Relaxed structures: ScSb3Se4Te2

One point defect at a time was put into ScSb3Se4Te2: Se vacancy (next to 3 Sb and 3 Sc); Sc interstitial; Sb interstitial. The perfect cell has 30 atoms. Its lattice was held, and the atoms relaxed.

ScSb3Se4Te2 (Cm), relaxed in PBE+D3(BJ) (VASP):
{"group": "Cm", "cell": {"a": 7.009, "b": 4.046, "c": 19.265, "beta": 96.97}, "sites": [["Sb", "2a", 0.1994, 0.5, 0.0999], ["Sb", "2a", 0.2016, 0, 0.6037], ["Sb", "2a", 0.304, 0.5, 0.4106], ["Sc", "2a", 0.3037, 0, 0.9116], ["Se", "2a", 0.0014, 0.5, 0.5038], ["Se", "2a", 0.1098, 0, 0.3283], ["Se", "2a", 0.1142, 0.5, 0.8438], ["Se", "2a", 0.4986, 0.5, 0.9956], ["Te", "2a", 0.3971, 0, 0.1927], ["Te", "2a", 0.3993, 0.5, 0.6973]]}

A neutral Se vacancy (next to 3 Sb and 3 Sc) in ScSb3Se4Te2 (Cm), 30-atom cell, relaxed in PBE+D3(BJ) (VASP):
29
Lattice="0 -7.0086 0 6.0696 -3.5043 0 2.0232 1.1681 19.1223" pbc="T T T"
Sb 1.737 -6.005 1.909
Sb 6.069 -5.521 1.921
Sb 4.322 -2.497 1.921
Te 6.072 -8.135 3.694
Te 4.009 -4.694 3.696
Te 2.061 -1.187 3.694
Se 4.048 -7.008 6.273
Se 2.024 -3.503 6.273
Se 6.069 -3.505 6.259
Sb 2.008 -5.849 7.836
Sb 6.07 -5.822 7.836
Sb 4.062 -2.345 7.836
Se 6.071 -8.175 9.634
Se 4.045 -4.673 9.632
Se 2.026 -1.167 9.634
Sb 4.047 -7.008 11.512
Sb 2.024 -3.504 11.512
Sb 6.07 -3.504 11.51
Te 2.022 -5.841 13.298
Te 6.071 -5.839 13.31
Te 4.048 -2.336 13.31
Se 6.26 -8.286 16.23
Se 3.857 -4.782 16.228
Se 2.024 -0.949 16.23
Sc 4.299 -7.154 17.424
Sc 5.816 -3.651 17.423
Sc 2.024 -3.212 17.424
Se 6.068 -5.841 19.015
Se 4.045 -2.337 19.015

A neutral Sc interstitial in ScSb3Se4Te2 (Cm), 30-atom cell, relaxed in PBE+D3(BJ) (VASP):
31
Lattice="0 -7.0086 0 6.0696 -3.5043 0 2.0232 1.1681 19.1223" pbc="T T T"
Sb 2.051 -5.825 2.022
Sb 6.078 -5.84 2.021
Sb 4.05 -2.329 2.021
Te 6.087 -8.173 3.78
Te 4.057 -4.666 3.807
Te 2.035 -1.155 3.78
Se 4.003 -7.035 6.198
Se 1.979 -3.529 6.198
Se 6.017 -3.535 6.182
Sb 2.004 -5.851 7.783
Sb 6.029 -5.868 7.773
Sb 4.002 -2.358 7.773
Se 3.995 -4.702 9.533
Se 6.025 -8.202 9.57
Se 1.979 -1.194 9.57
Sb 3.952 -7.005 11.349
Sb 1.979 -3.588 11.349
Sb 5.996 -3.547 11.635
Te 6.039 -6.089 13.253
Te 3.816 -2.238 13.253
Te 2.401 -5.622 13.422
Sc 6.153 -3.456 14.565
Se 6.099 -8.22 16.159
Se 4.179 -4.596 16.196
Se 2 -1.121 16.159
Sc 4.074 -6.983 17.491
Sc 2.059 -3.493 17.491
Sc 6.116 -3.478 17.719
Se 6.097 -5.911 19.065
Se 2.111 -5.79 19.065
Se 3.999 -2.277 19.065

A neutral Sb interstitial in ScSb3Se4Te2 (Cm), 30-atom cell, relaxed in PBE+D3(BJ) (VASP):
31
Lattice="0 -7.0086 0 6.0696 -3.5043 0 2.0232 1.1681 19.1223" pbc="T T T"
Se 4.039 -7.023 0.09
Se 2.007 -3.504 0.09
Se 6.077 -3.5 0.093
Sb 2.035 -5.834 2.07
Sb 6.062 -5.832 2.07
Sb 4.05 -2.347 2.07
Te 6.07 -8.173 3.814
Te 4.045 -4.673 3.83
Te 2.026 -1.17 3.814
Se 6.076 -3.5 6.111
Se 4.045 -6.989 6.152
Se 2.039 -3.515 6.152
Sb 2.017 -5.844 7.691
Sb 6.067 -5.826 7.684
Sb 4.058 -2.346 7.684
Se 4.041 -4.676 9.437
Se 6.067 -8.153 9.453
Se 2.043 -1.182 9.453
Sb 4.042 -7.002 11.241
Sb 2.026 -3.511 11.241
Sb 6.073 -3.502 11.285
Te 6.065 -5.88 13.079
Te 2.055 -5.822 13.09
Te 4.01 -2.321 13.079
Sb 6.068 -3.505 15.027
Se 6.064 -7.978 16.301
Se 3.869 -4.775 16.314
Se 2.193 -1.272 16.301
Sc 4.042 -7.01 17.69
Sc 2.02 -3.507 17.69
Sc 6.07 -3.504 17.785
